Crystal record: Ni5FeCo4 (P4/mmm)

This crystal was derived from Mn5FeCo4 (P4/mmm) by replacing Mn by Ni.

PBEsol: plane-wave DFT, gave the structure
SevenNet-l3i5: machine-learned potential, relaxed for itself
r2SCAN: meta-GGA DFT, relaxed for itself

Computing times, on virtual CPUs of a shared Intel Xeon server
Method | k-points | One run
PBEsol | 10×10×2 | 2.3 min on 1 CPU
r2SCAN | 10×10×2 | 2 min on 1 CPU
SevenNet-l3i5 | n/a | 1.1 s on 1 CPU
PBEsol+DMFT (w2dynamics) | 12×12×4 | not given
One run is the wall time to compute the 10-atom cell from scratch, at fixed geometry with those k-points, plus any analysis of its bands, orbitals and charges, which differs between methods. DMFT's k-points and times are for primitive cells, which can have fewer atoms, and one run covers its bands and all the iterations of its loop.

A machine-learned potential finds that this structure, once disturbed, distorts and gains at least 125 meV per atom. The density of states is a broadened average over interpolated bands, and can be 20% or more from the value at the Fermi level itself. Bulk Ni5FeCo4 was computed with parallel spins. At its relaxed geometry under PBEsol, one antiparallel start ends about 15 meV per magnetic atom higher, and no other order was tried.

The crystal is tetragonal, P4/mmm (No. 123), with a = 2.922 Å, c = 12.496 Å. Its sites are Ni 1a (0, 0, 0), 2g (0, 0, 0.1999), 2g (0, 0, 0.3989); Fe 1d (1/2, 1/2, 1/2); Co 2h (1/2, 1/2, 0.0995), 2h (1/2, 1/2, 0.2979).

Property | Method and value
Formation energy (eV/atom) | PBEsol gives 0.125, SevenNet-l3i5 gives 0.082, r2SCAN gives 0.072
Spin moment per atom (μB) | PBEsol gives 1.27, r2SCAN gives 1.41
Volume per atom (Å³) | PBEsol gives 10.67, SevenNet-l3i5 gives 11.03, r2SCAN gives 10.99
Density of states at E_F (states/eV per atom) | PBEsol gives 1.41, r2SCAN gives 0.89
Highest phonon at Γ (cm⁻¹) | PBEsol gives 256, SevenNet-l3i5 gives 285, r2SCAN gives 265

It has no band gap in PBEsol, and the states at the Fermi level are mainly Co d and Ni d. The hybrid HSE06 in a DFT program has no result, as its electronic state failed the program's own checks. Dynamical mean-field theory (PBEsol+DMFT in w2dynamics; U = 7.3 eV and J = 0.88 eV on Co d; U = 6.6 eV and J = 0.82 eV on Fe d; U = 8.5 eV and J = 0.93 eV on Ni d) describes the paramagnet at 600 K. Such results depend on U and J. The paramagnet is a metal whose carriers scatter off the localised d electrons of Fe, so no mass enhancement is given. It has unscreened d moments of up to 2.4 μB.

At 0 K, PBEsol finds it unstable against strain. In PBEsol it is unstable against its elements.